RbScCo2F10 (Pmma)

The starting structure is that of CsSc3F10 (Pmma), with the Sc on one of its sites replaced by Co, and Cs replaced by Rb.

VASP relaxed the atoms and the lattice in PBE+U, with PBE PAW potentials (F, Sc_sv, Co, Rb_sv), a 520 eV cutoff, Gaussian smearing of 0.05 eV, U = 3.32 eV on Co d and 3×3×4 k-points along the computed cell's own vectors. r2SCAN was run once at that geometry, with no U, from the same starting spins. The spins are collinear and spin–orbit coupling is left out, so no moment has an orbital part. An atom's moment is the part within a sphere round it, so the atoms' moments needn't add up to the cell's. In a test, such moments on V to Ni lay typically 0.2 to 0.4 μB from measured ordered moments. In a test, a search of spin orders like the one below ended with antiparallel spins for three in four known antiferromagnets, and with parallel ones for seven in eight ferromagnets.

Computing times, on virtual CPUs of a shared Intel Xeon server
Method | k-points | Work | Runs | Total CPU time
PBE+U (VASP) | 3×3×4 | 1 cell of 28 atoms, relaxed | 12 | 17 h
r2SCAN (VASP) | 3×3×4 | 1 cell of 28 atoms, fixed geometry | 1 | 2.1 h
A total includes any relaxation, mostly from another method's geometry, and further runs for band edges, spin states, other properties or references, whose cells and meshes can differ.

A machine-learned potential finds that the relaxed structure, once disturbed, distorts and gains about 23 meV per atom or more. The PBE+U formation energy is against the pure elements, each relaxed by the same method but with no U on Co. It includes the fitted corrections of Wang et al. (2021) that the Materials Project uses: −0.462 eV for each F and −1.638 eV for each Co. In a test on known compounds, such values lay typically 0.05 eV per atom from measured enthalpies, and over 0.18 in one case of ten. It doesn't show whether the crystal is stable against other compounds.

The crystal is orthorhombic (Pmma). Its 28-atom cell in extended XYZ format, in Å:
28
Lattice="7.7719 0 0 0 7.3248 0 0 0 6.648" pbc="T T T"
F 3.765 3.662 5.537
F 7.651 3.662 1.111
F 4.007 3.662 1.111
F 0.121 3.662 5.537
F 3.886 0 0
F 0 0 0
F 0.339 1.471 4.672
F 4.225 5.854 1.976
F 7.432 1.471 1.976
F 3.546 5.854 4.672
F 5.829 2.001 6.324
F 1.943 5.323 0.324
F 1.943 2.001 0.324
F 5.829 5.323 6.324
F 5.829 0 3.846
F 1.943 0 2.802
F 3.546 1.471 4.672
F 7.432 5.854 1.976
F 4.225 1.471 1.976
F 0.339 5.854 4.672
Sc 3.886 0 3.324
Sc 0 0 3.324
Co 3.886 5.356 0
Co 0 1.969 0
Co 3.886 1.969 0
Co 0 5.356 0
Rb 5.829 3.662 3.424
Rb 1.943 3.662 3.224

Spin moments in μB, in the same order of atoms:
PBE+U: 0.00 0.00 0.00 0.00 −0.01 −0.01 0.06 0.06 0.06 0.06 0.00 0.00 0.00 0.00 0.00 0.00 −0.06 −0.06 −0.06 −0.06 0.00 0.00 3.21 3.21 −3.21 −3.21 0.00 0.00
r2SCAN: 0.00 0.00 0.00 0.00 −0.01 −0.01 0.06 0.06 0.06 0.06 0.00 0.00 0.00 0.00 0.00 0.00 −0.06 −0.06 −0.06 −0.06 0.00 0.00 3.17 3.17 −3.17 −3.17 0.00 0.00

Property | Method and value
Net spin moment of the 28-atom cell | PBE+U gives 0.00 μB, r2SCAN gives 0.00 μB
Formation energy | PBE+U gives −2.877 eV/atom
Volume | PBE+U gives 13.52 Å³ per atom

In PBE+U the state given has antiparallel spins that cancel, and a gap at the computed k-points. Its spins started with sizes of 4 μB on Co. The crystal was first relaxed from a start with parallel spins, and two other patterns of signs were then tried at that geometry. The lower lay 98 meV per atom of Co below the first state, so it was relaxed in its turn and is the one given. The first had parallel spins, with a net moment of 16.00 μB for this cell. An order that wasn't tried may lie lower. The relaxation kept the symmetry of the atoms and their starting spins. Any distortions of under 0.02 Å were then averaged out.